Relaxed structures: Pt4Pd4Zn

Films of Pt4Pd4Zn were cut with (100) or (110) faces. Each has the bulk's composition, and bare surfaces. Indices refer to the conventional cell of the ordered crystal (I4/mmm). The in-plane lattice was held at the bulk's, and all atoms relaxed.

Pt4Pd4Zn (I4/mmm), relaxed in PBEsol (VASP):
{"group": "I4/mmm", "cell": {"a": 8.205, "c": 3.901}, "sites": [["Pd", "8i", 0, 0.3299, 0], ["Pt", "8h", 0.1646, 0.1646, 0.5], ["Zn", "2a", 0, 0, 0]]}

The (100) surface of Pt4Pd4Zn (I4/mmm), 8.2 Å film, relaxed in r2SCAN (VASP):
18
Lattice="3.9356 0 0 0 8.2676 0 0 0 19.8916" pbc="T T F"
Pd 0 0 6.549
Pt 0 2.816 6.625
Pt 0 5.452 6.625
Zn 1.968 4.134 7.786
Pd 1.968 1.389 7.869
Pd 1.968 6.879 7.869
Pt 0 2.774 9.239
Pt 0 5.494 9.239
Pd 0 0 9.309
Pd 1.968 4.134 10.583
Pt 1.968 1.36 10.652
Pt 1.968 6.907 10.652
Pd 0 2.745 12.023
Pd 0 5.523 12.023
Zn 0 0 12.106
Pt 1.968 1.318 13.266
Pd 1.968 4.134 13.343
Pt 1.968 6.95 13.266

The (100) surface of Pt4Pd4Zn (I4/mmm), 8.2 Å film, relaxed in PBEsol (VASP):
18
Lattice="3.9005 0 0 0 8.2055 0 0 0 19.8916" pbc="T T F"
Pd 0 0 6.576
Pt 0 2.789 6.644
Pt 0 5.416 6.644
Zn 1.95 4.103 7.819
Pd 1.95 1.379 7.874
Pd 1.95 6.826 7.874
Pd 0 0 9.305
Pt 0 2.748 9.253
Pt 0 5.458 9.253
Pt 1.95 1.355 10.638
Pd 1.95 4.103 10.587
Pt 1.95 6.851 10.638
Pd 0 2.723 12.017
Pd 0 5.482 12.017
Zn 0 0 12.073
Pt 1.95 1.313 13.248
Pt 1.95 6.892 13.248
Pd 1.95 4.103 13.316

The (110) surface of Pt4Pd4Zn (I4/mmm), 11.6 Å film, relaxed in r2SCAN (VASP):
18
Lattice="3.9356 0 0 -1.9678 5.846 0 0 0 22.6268" pbc="T T F"
Pd 1.968 1.867 6.486
Pd 0 3.979 6.486
Pt 0 0 6.57
Zn 1.968 0 8.412
Pt 0 1.943 8.384
Pt 1.968 3.903 8.384
Pt 0 0 10.297
Pd 1.968 1.921 10.32
Pd 0 3.925 10.32
Pt 1.968 0 12.33
Pd 0 1.921 12.306
Pd 1.968 3.925 12.306
Zn 0 0 14.215
Pt 1.968 1.943 14.243
Pt 0 3.903 14.243
Pt 1.968 0 16.057
Pd 0 1.867 16.141
Pd 1.968 3.979 16.141

The (110) surface of Pt4Pd4Zn (I4/mmm), 11.6 Å film, relaxed in PBEsol (VASP):
18
Lattice="3.9005 0 0 -1.9502 5.8022 0 0 0 22.6268" pbc="T T F"
Pd 1.95 1.858 6.528
Pd 0 3.944 6.528
Pt 0 0 6.599
Zn 1.95 0 8.437
Pt 0 1.932 8.409
Pt 1.95 3.871 8.409
Pt 0 0 10.313
Pd 1.95 1.909 10.331
Pd 0 3.893 10.331
Pt 1.95 0 12.314
Pd 0 1.909 12.296
Pd 1.95 3.893 12.296
Zn 0 0 14.19
Pt 1.95 1.932 14.218
Pt 0 3.871 14.218
Pt 1.95 0 16.028
Pd 0 1.858 16.099
Pd 1.95 3.944 16.099
